Relaxed structures: Ag3Bi

In Ag3Bi, one Bi atom in 8 was replaced by Cd or Pb. All runs used one cell of 32 atoms, in which the atoms and the lattice relaxed.

Cd substituting for Bi in Ag3Bi (Pm-3m), 1 in 8, relaxed in LDA (VASP):
{"group": "Pm-3m", "cell": {"a": 8.429}, "sites": [["Ag", "12i", 0, 0.2438, 0.2438], ["Ag", "12j", 0.2492, 0.2492, 0.5], ["Bi", "1b", 0.5, 0.5, 0.5], ["Bi", "3c", 0, 0.5, 0.5], ["Bi", "3d", 0, 0, 0.5], ["Cd", "1a", 0, 0, 0]]}

Pb substituting for Bi in Ag3Bi (Pm-3m), 1 in 8, relaxed in LDA (VASP):
{"group": "Pm-3m", "cell": {"a": 8.459}, "sites": [["Ag", "12i", 0, 0.2489, 0.2489], ["Ag", "12j", 0.2499, 0.2499, 0.5], ["Bi", "1b", 0.5, 0.5, 0.5], ["Bi", "3c", 0, 0.5, 0.5], ["Bi", "3d", 0, 0, 0.5], ["Pb", "1a", 0, 0, 0]]}
